Relaxed structures: TiO2

In TiO2, every Ti atom was replaced by Zr or Hf. Each began in the structure of TiO2, and the atoms and the lattice relaxed within its symmetry.

TiO2 (C2/m), relaxed in vdW-DF3-opt2 (Quantum ESPRESSO):
{"group": "C2/m", "cell": {"a": 12.208, "b": 3.74, "c": 6.567, "beta": 106.98}, "sites": [["O", "4i", 0.0585, 0, 0.8706], ["O", "4i", 0.1331, 0, 0.5035], ["O", "4i", 0.1382, 0.5, 0.205], ["O", "4i", 0.236, 0.5, 0.8481], ["Ti", "4i", 0.1007, 0, 0.2093], ["Ti", "4i", 0.1947, 0, 0.7838]]}

TiO2 (C2/m), relaxed in AM05 (SIESTA):
{"group": "C2/m", "cell": {"a": 12.195, "b": 3.735, "c": 6.553, "beta": 106.95}, "sites": [["O", "4i", 0.0582, 0, 0.8702], ["O", "4i", 0.1332, 0, 0.5032], ["O", "4i", 0.1386, 0.5, 0.2052], ["O", "4i", 0.2362, 0.5, 0.8483], ["Ti", "4i", 0.1008, 0, 0.2088], ["Ti", "4i", 0.1947, 0, 0.7831]]}

ZrO2 (C2/m), relaxed in r2SCAN (our DFT code):
{"group": "C2/m", "cell": {"a": 13.262, "b": 3.986, "c": 7.058, "beta": 107.15}, "sites": [["O", "4i", 0.0589, 0, 0.8781], ["O", "4i", 0.1296, 0, 0.5044], ["O", "4i", 0.1441, 0.5, 0.2099], ["O", "4i", 0.2396, 0.5, 0.854], ["Zr", "4i", 0.101, 0, 0.2116], ["Zr", "4i", 0.1925, 0, 0.7875]]}

ZrO2 (C2/m), relaxed in AM05 (SIESTA):
{"group": "C2/m", "cell": {"a": 13.248, "b": 3.982, "c": 7.045, "beta": 107.09}, "sites": [["O", "4i", 0.0588, 0, 0.8781], ["O", "4i", 0.1295, 0, 0.5039], ["O", "4i", 0.1444, 0.5, 0.2097], ["O", "4i", 0.24, 0.5, 0.8546], ["Zr", "4i", 0.1012, 0, 0.2109], ["Zr", "4i", 0.1926, 0, 0.7874]]}

HfO2 (C2/m), relaxed in r2SCAN (our DFT code):
{"group": "C2/m", "cell": {"a": 13.133, "b": 3.963, "c": 6.994, "beta": 107.14}, "sites": [["Hf", "4i", 0.101, 0, 0.211], ["Hf", "4i", 0.1932, 0, 0.7877], ["O", "4i", 0.0591, 0, 0.8775], ["O", "4i", 0.1302, 0, 0.5037], ["O", "4i", 0.1433, 0.5, 0.2075], ["O", "4i", 0.239, 0.5, 0.8532]]}

HfO2 (C2/m), relaxed in PBEsol (our DFT code):
{"group": "C2/m", "cell": {"a": 13.107, "b": 3.957, "c": 6.976, "beta": 107.11}, "sites": [["Hf", "4i", 0.1013, 0, 0.2102], ["Hf", "4i", 0.1934, 0, 0.788], ["O", "4i", 0.059, 0, 0.8773], ["O", "4i", 0.1302, 0, 0.5034], ["O", "4i", 0.1434, 0.5, 0.2072], ["O", "4i", 0.2391, 0.5, 0.8537]]}

HfO2 (C2/m), relaxed in vdW-DF3-opt2 (Quantum ESPRESSO):
{"group": "C2/m", "cell": {"a": 13.124, "b": 3.956, "c": 6.998, "beta": 107.15}, "sites": [["Hf", "4i", 0.101, 0, 0.2112], ["Hf", "4i", 0.1929, 0, 0.7874], ["O", "4i", 0.0591, 0, 0.8777], ["O", "4i", 0.1298, 0, 0.5036], ["O", "4i", 0.1433, 0.5, 0.2074], ["O", "4i", 0.2388, 0.5, 0.8533]]}

HfO2 (C2/m), relaxed in AM05 (SIESTA):
{"group": "C2/m", "cell": {"a": 13.097, "b": 3.95, "c": 6.971, "beta": 107.1}, "sites": [["Hf", "4i", 0.1013, 0, 0.2102], ["Hf", "4i", 0.193, 0, 0.7873], ["O", "4i", 0.059, 0, 0.8777], ["O", "4i", 0.13, 0, 0.503], ["O", "4i", 0.1439, 0.5, 0.2074], ["O", "4i", 0.2392, 0.5, 0.8537]]}

HfO2 (C2/m), held on the lattice of TiO2, relaxed in r2SCAN (our DFT code):
{"group": "C2/m", "cell": {"a": 12.188, "b": 3.733, "c": 6.561, "beta": 107.0}, "sites": [["Hf", "4i", 0.1029, 0, 0.223], ["Hf", "4i", 0.1893, 0, 0.7795], ["O", "4i", 0.0613, 0, 0.8937], ["O", "4i", 0.0949, 0, 0.5059], ["O", "4i", 0.153, 0.5, 0.2709], ["O", "4i", 0.2365, 0.5, 0.855]]}

HfO2 (C2/m), held on the lattice of TiO2, relaxed in PBEsol (our DFT code):
{"group": "C2/m", "cell": {"a": 12.16, "b": 3.73, "c": 6.533, "beta": 106.96}, "sites": [["Hf", "4i", 0.1035, 0, 0.2229], ["Hf", "4i", 0.1895, 0, 0.7788], ["O", "4i", 0.0611, 0, 0.8934], ["O", "4i", 0.0932, 0, 0.5056], ["O", "4i", 0.1536, 0.5, 0.2754], ["O", "4i", 0.2365, 0.5, 0.8558]]}

HfO2 (C2/m), held on the lattice of TiO2, relaxed in AM05 (SIESTA):
{"group": "C2/m", "cell": {"a": 12.196, "b": 3.735, "c": 6.553, "beta": 106.96}, "sites": [["Hf", "4i", 0.1037, 0, 0.2218], ["Hf", "4i", 0.189, 0, 0.7786], ["O", "4i", 0.0609, 0, 0.8931], ["O", "4i", 0.0944, 0, 0.5045], ["O", "4i", 0.1538, 0.5, 0.2714], ["O", "4i", 0.2364, 0.5, 0.8558]]}
